Relaxed structures: Mg2ZrPt9

One point defect at a time was put into Mg2ZrPt9: Mg vacancy; Mg-on-Pt antisite (site 1 of 4). The perfect cell has 24 atoms. Its lattice was held, and the atoms relaxed.

Mg2ZrPt9 (P4/mmm), relaxed in r2SCAN:
{"group": "P4/mmm", "cell": {"a": 3.967, "c": 11.834}, "sites": [["Mg", "2g", 0, 0, 0.3382], ["Pt", "1c", 0.5, 0.5, 0], ["Pt", "2e", 0, 0.5, 0.5], ["Pt", "2h", 0.5, 0.5, 0.3353], ["Pt", "4i", 0, 0.5, 0.1701], ["Zr", "1a", 0, 0, 0]]}

Mg2ZrPt9 (P4/mmm), relaxed in PBEsol:
{"group": "P4/mmm", "cell": {"a": 3.946, "c": 11.773}, "sites": [["Mg", "2g", 0, 0, 0.3379], ["Pt", "1c", 0.5, 0.5, 0], ["Pt", "2e", 0, 0.5, 0.5], ["Pt", "2h", 0.5, 0.5, 0.3351], ["Pt", "4i", 0, 0.5, 0.1696], ["Zr", "1a", 0, 0, 0]]}

A neutral Mg vacancy in Mg2ZrPt9 (P4/mmm), 24-atom cell, relaxed in r2SCAN:
{"group": "I4mm", "cell": {"a": 5.61, "c": 23.668}, "sites": [["Mg", "2a", 0, 0, 0.3307], ["Mg", "2a", 0, 0, 0.6689], ["Mg", "2a", 0, 0, 0.828], ["Pt", "4b", 0, 0.5, 0.0008], ["Pt", "4b", 0, 0.5, 0.1675], ["Pt", "4b", 0, 0.5, 0.3317], ["Pt", "8c", 0.2463, 0.2463, 0.2475], ["Pt", "8c", 0.2473, 0.2473, 0.0872], ["Pt", "8c", 0.2495, 0.2495, 0.4154], ["Zr", "2a", 0, 0, 0.0003], ["Zr", "2a", 0, 0, 0.5032]]}

A neutral Mg vacancy in Mg2ZrPt9 (P4/mmm), 24-atom cell, relaxed in PBEsol:
{"group": "I4mm", "cell": {"a": 5.58, "c": 23.546}, "sites": [["Mg", "2a", 0, 0, 0.3308], ["Mg", "2a", 0, 0, 0.6687], ["Mg", "2a", 0, 0, 0.8283], ["Pt", "4b", 0, 0.5, 0.0008], ["Pt", "4b", 0, 0.5, 0.1674], ["Pt", "4b", 0, 0.5, 0.3317], ["Pt", "8c", 0.2462, 0.2462, 0.2473], ["Pt", "8c", 0.2472, 0.2472, 0.087], ["Pt", "8c", 0.2496, 0.2496, 0.4156], ["Zr", "2a", 0, 0, 0.0005], ["Zr", "2a", 0, 0, 0.5031]]}

A neutral Mg-on-Pt antisite (site 1 of 4) in Mg2ZrPt9 (P4/mmm), 24-atom cell, relaxed in r2SCAN:
{"group": "I4/mmm", "cell": {"a": 5.61, "c": 23.668}, "sites": [["Mg", "2a", 0, 0, 0], ["Mg", "8g", 0, 0.5, 0.1693], ["Pt", "2b", 0, 0, 0.5], ["Pt", "4e", 0, 0, 0.167], ["Pt", "4e", 0, 0, 0.3319], ["Pt", "8f", 0.25, 0.25, 0.25], ["Pt", "16m", 0.2492, 0.2492, 0.0836], ["Zr", "4c", 0, 0.5, 0]]}

A neutral Mg-on-Pt antisite (site 1 of 4) in Mg2ZrPt9 (P4/mmm), 24-atom cell, relaxed in PBEsol:
{"group": "I4/mmm", "cell": {"a": 5.58, "c": 23.546}, "sites": [["Mg", "2a", 0, 0, 0], ["Mg", "8g", 0, 0.5, 0.1692], ["Pt", "2b", 0, 0, 0.5], ["Pt", "4e", 0, 0, 0.167], ["Pt", "4e", 0, 0, 0.332], ["Pt", "8f", 0.25, 0.25, 0.25], ["Pt", "16m", 0.2494, 0.2494, 0.0837], ["Zr", "4c", 0, 0.5, 0]]}
